Relaxed structures: HfAl

In HfAl, every Al atom was replaced by Mg, Pd or Pt. Each began in the structure of HfAl, and the atoms and the lattice relaxed within its symmetry.

HfMg (Cmcm), unstable to distortion according to a learned potential, relaxed in r2SCAN (VASP):
{"group": "Cmcm", "cell": {"a": 3.107, "b": 12.254, "c": 4.613}, "sites": [["Hf", "4c", 0, 0.1906, 0.25], ["Mg", "4c", 0, 0.4353, 0.25]]}

HfPd (Cmcm), relaxed in r2SCAN (VASP):
{"group": "Cmcm", "cell": {"a": 3.289, "b": 10.289, "c": 4.344}, "sites": [["Hf", "4c", 0, 0.1421, 0.25], ["Pd", "4c", 0, 0.4106, 0.25]]}

HfPt (Cmcm), relaxed in r2SCAN (VASP):
{"group": "Cmcm", "cell": {"a": 3.374, "b": 10.308, "c": 4.265}, "sites": [["Hf", "4c", 0, 0.1422, 0.25], ["Pt", "4c", 0, 0.4071, 0.25]]}

HfPd (Cmcm), held on the lattice of HfAl, relaxed in r2SCAN (VASP):
{"group": "Cmcm", "cell": {"a": 3.238, "b": 10.804, "c": 4.276}, "sites": [["Hf", "4c", 0, 0.1426, 0.25], ["Pd", "4c", 0, 0.4114, 0.25]]}
